Relaxed structures: CuInO2

A uniaxial stress strained CuInO2 along [11-20]. Positive strain is tensile. Indices refer to the conventional cell of the ordered crystal (R3m). The atoms and the rest of the lattice relaxed, so that the only stress is the imposed one.

CuInO2 (R3m), -1.5% uniaxial strain along [11-20], relaxed in PBE:
{"group": "Cm", "cell": {"a": 6.102, "b": 3.424, "c": 5.828, "beta": 110.64}, "sites": [["Cu", "2a", 0.4818, 0.5, 0.9518], ["In", "2a", 0.0003, 0.5, 0.5155], ["O", "2a", 0.1252, 0, 0.3789], ["O", "2a", 0.1427, 0.5, 0.9038]]}

CuInO2 (R3m), -0.75% uniaxial strain along [11-20], relaxed in PBE:
{"group": "Cm", "cell": {"a": 6.065, "b": 3.45, "c": 5.821, "beta": 110.45}, "sites": [["Cu", "2a", 0.0175, 0, 0.0479], ["In", "2a", 0.4974, 0, 0.4847], ["O", "2a", 0.3609, 0, 0.0965], ["O", "2a", 0.3742, 0.5, 0.6209]]}

CuInO2 (R3m), +0.75% uniaxial strain along [11-20], relaxed in PBE:
{"group": "Cm", "cell": {"a": 5.963, "b": 3.502, "c": 5.802, "beta": 109.87}, "sites": [["Cu", "2a", 0.0122, 0, 0.0482], ["In", "2a", 0.4915, 0, 0.4844], ["O", "2a", 0.3729, 0.5, 0.6212], ["O", "2a", 0.3734, 0, 0.0963]]}

CuInO2 (R3m), +1.5% uniaxial strain along [11-20], relaxed in PBE:
{"group": "Cm", "cell": {"a": 5.917, "b": 3.528, "c": 5.774, "beta": 109.71}, "sites": [["Cu", "2a", 0.0068, 0, 0.0503], ["In", "2a", 0.4864, 0, 0.4836], ["O", "2a", 0.3706, 0.5, 0.6217], ["O", "2a", 0.3862, 0, 0.0945]]}

CuInO2 (R3m), +1.5% uniaxial strain along [11-20], other dimensions held, relaxed in PBE:
{"group": "Cm", "cell": {"a": 6.021, "b": 3.528, "c": 5.813, "beta": 110.2}, "sites": [["Cu", "2a", 0.0109, 0, 0.0492], ["In", "2a", 0.4926, 0, 0.4856], ["O", "2a", 0.3724, 0.5, 0.618], ["O", "2a", 0.374, 0, 0.0972]]}
